Relaxed structures: Li8GeO6

Biaxial strain was applied to Li8GeO6 in the (0001) plane. Positive strain is tensile. The atoms and the rest of the lattice relaxed, so that the only stress is the imposed one.

Li8GeO6 (R-3), -0.8% biaxial strain in the (0001) plane, relaxed in PBEsol (VASP):
{"group": "R-3", "cell": {"a": 5.289, "c": 14.759}, "sites": [["Ge", "3a", 0, 0, 0], ["Li", "6c", 0, 0, 0.3413], ["Li", "18f", 0.0194, 0.6432, 0.8821], ["O", "18f", 0.0121, 0.7061, 0.077]]}

Li8GeO6 (R-3), +0.8% biaxial strain in the (0001) plane, relaxed in PBEsol (VASP):
{"group": "R-3", "cell": {"a": 5.374, "c": 14.615}, "sites": [["Ge", "3a", 0, 0, 0], ["Li", "6c", 0, 0, 0.3429], ["Li", "18f", 0.0211, 0.3775, 0.8825], ["O", "18f", 0.0136, 0.3047, 0.0773]]}

Li8GeO6 (R-3), +1.6% biaxial strain in the (0001) plane, relaxed in PBEsol (VASP):
{"group": "R-3", "cell": {"a": 5.416, "c": 14.546}, "sites": [["Ge", "3a", 0, 0, 0], ["Li", "6c", 0, 0, 0.3438], ["Li", "18f", 0.0218, 0.378, 0.8827], ["O", "18f", 0.0143, 0.3041, 0.0774]]}

Li8GeO6 (R-3), +1.6% biaxial strain in the (0001) plane, other dimensions held, relaxed in PBEsol (VASP):
{"group": "R-3", "cell": {"a": 5.416, "c": 14.685}, "sites": [["Ge", "3a", 0, 0, 0], ["Li", "6c", 0, 0, 0.3437], ["Li", "18f", 0.0216, 0.3776, 0.8828], ["O", "18f", 0.0141, 0.3039, 0.0773]]}
